Relaxed structures: RbLiBr2

In RbLiBr2, a fraction x of the Rb atoms was replaced by Cs. Every composition used one cell of 8 atoms with 2 of these sites, and the atoms and the lattice relaxed.

RbLiBr2 (Immm), relaxed in PBEsol (VASP):
{"group": "Immm", "cell": {"a": 4.266, "b": 7.441, "c": 15.427}, "sites": [["Br", "4g", 0, 0.2589, 0], ["Br", "4j", 0, 0.5, 0.3072], ["Li", "4i", 0, 0, 0.1021], ["Rb", "4i", 0, 0, 0.365]]}

RbLiBr2 (Immm), relaxed in LDA (GPAW):
{"group": "Immm", "cell": {"a": 4.175, "b": 7.244, "c": 15.109}, "sites": [["Br", "4g", 0, 0.2603, 0], ["Br", "4j", 0, 0.5, 0.3055], ["Li", "4i", 0, 0, 0.1033], ["Rb", "4i", 0, 0, 0.3655]]}

RbLiBr2 (Immm), relaxed in PBEsol+D3 (SIESTA):
{"group": "Immm", "cell": {"a": 4.236, "b": 7.386, "c": 15.562}, "sites": [["Br", "4g", 0, 0.2601, 0], ["Br", "4j", 0, 0.5, 0.3071], ["Li", "4i", 0, 0, 0.1014], ["Rb", "4i", 0, 0, 0.3637]]}

CsRbLi2Br4 (Imm2), relaxed in LDA (GPAW):
{"group": "Imm2", "cell": {"a": 4.209, "b": 7.311, "c": 15.496}, "sites": [["Br", "2b", 0, 0.5, 0.3135], ["Br", "2b", 0, 0.5, 0.6921], ["Br", "4d", 0, 0.2589, 0.9971], ["Cs", "2a", 0, 0, 0.6373], ["Li", "2a", 0, 0, 0.0997], ["Li", "2a", 0, 0, 0.8987], ["Rb", "2a", 0, 0, 0.3645]]}

CsRbLi2Br4 (Imm2), relaxed in r2SCAN (GPAW):
{"group": "Imm2", "cell": {"a": 4.352, "b": 7.619, "c": 16.011}, "sites": [["Br", "2b", 0, 0.5, 0.3147], ["Br", "2b", 0, 0.5, 0.6907], ["Br", "4d", 0, 0.2554, 0.9972], ["Cs", "2a", 0, 0, 0.6371], ["Li", "2a", 0, 0, 0.0988], ["Li", "2a", 0, 0, 0.8995], ["Rb", "2a", 0, 0, 0.3648]]}

CsRbLi2Br4 (Imm2), relaxed in PBEsol+D3 (SIESTA):
{"group": "Imm2", "cell": {"a": 4.263, "b": 7.466, "c": 15.937}, "sites": [["Br", "2b", 0, 0.5, 0.3141], ["Br", "2b", 0, 0.5, 0.6907], ["Br", "4d", 0, 0.2586, 0.9976], ["Cs", "2a", 0, 0, 0.6381], ["Li", "2a", 0, 0, 0.0982], ["Li", "2a", 0, 0, 0.9003], ["Rb", "2a", 0, 0, 0.3634]]}

CsLiBr2 (Immm), relaxed in PBEsol (VASP):
{"group": "Immm", "cell": {"a": 4.338, "b": 7.566, "c": 16.096}, "sites": [["Br", "4g", 0, 0.2554, 0], ["Br", "4j", 0, 0.5, 0.3159], ["Cs", "4i", 0, 0, 0.3622], ["Li", "4i", 0, 0, 0.0977]]}

CsLiBr2 (Immm), relaxed in LDA (GPAW):
{"group": "Immm", "cell": {"a": 4.235, "b": 7.378, "c": 15.834}, "sites": [["Br", "4g", 0, 0.2571, 0], ["Br", "4j", 0, 0.5, 0.315], ["Cs", "4i", 0, 0, 0.3621], ["Li", "4i", 0, 0, 0.0982]]}

CsLiBr2 (Immm), relaxed in r2SCAN (GPAW):
{"group": "Immm", "cell": {"a": 4.385, "b": 7.702, "c": 16.378}, "sites": [["Br", "4g", 0, 0.2531, 0], ["Br", "4j", 0, 0.5, 0.3165], ["Cs", "4i", 0, 0, 0.3623], ["Li", "4i", 0, 0, 0.0973]]}

CsLiBr2 (Immm), relaxed in PBEsol+D3 (SIESTA):
{"group": "Immm", "cell": {"a": 4.285, "b": 7.545, "c": 16.275}, "sites": [["Br", "4g", 0, 0.2569, 0], ["Br", "4j", 0, 0.5, 0.3156], ["Cs", "4i", 0, 0, 0.3617], ["Li", "4i", 0, 0, 0.0969]]}
